Relaxed structures: Sc4Au3Cu

In Sc4Au3Cu, a fraction x of the Au atoms was replaced by Co. Every composition used one cell of 16 atoms with 6 of these sites, and the atoms and the lattice relaxed.

Sc4Au3Cu (P4/mmm), relaxed in PBEsol (VASP):
{"group": "P4/mmm", "cell": {"a": 3.321, "c": 13.311}, "sites": [["Au", "1c", 0.5, 0.5, 0], ["Au", "2h", 0.5, 0.5, 0.2564], ["Cu", "1d", 0.5, 0.5, 0.5], ["Sc", "2g", 0, 0, 0.1274], ["Sc", "2g", 0, 0, 0.3827]]}

Sc4Co3Cu (P4/mmm), spin-polarized, relaxed in PBEsol (VASP):
{"group": "P4/mmm", "cell": {"a": 3.074, "c": 12.742}, "sites": [["Co", "1c", 0.5, 0.5, 0], ["Co", "2h", 0.5, 0.5, 0.2444], ["Cu", "1d", 0.5, 0.5, 0.5], ["Sc", "2g", 0, 0, 0.1216], ["Sc", "2g", 0, 0, 0.3638]]}
